Relaxed structures: Al3In2As3Sb2

In Al3In2As3Sb2, every As atom was replaced by N or P. Each began in the structure of Al3In2As3Sb2, and the atoms and the lattice relaxed within its symmetry.

Al3In2P3Sb2 (Cm), held on the lattice of Al3In2As3Sb2, relaxed in PBEsol (VASP):
{"group": "Cm", "cell": {"a": 14.153, "b": 4.272, "c": 10.425, "beta": 119.49}, "sites": [["Al", "2a", 0.0883, 0.5, 0.6382], ["Al", "2a", 0.2151, 0, 0.0675], ["Al", "2a", 0.403, 0, 0.8276], ["In", "2a", 0.296, 0.5, 0.4519], ["In", "2a", 0.4971, 0.5, 0.2637], ["P", "2a", 0.0973, 0.5, 0.4131], ["P", "2a", 0.2946, 0.5, 0.1996], ["P", "2a", 0.4028, 0, 0.5963], ["Sb", "2a", 0.0048, 0, 0.9947], ["Sb", "2a", 0.2011, 0, 0.7973]]}
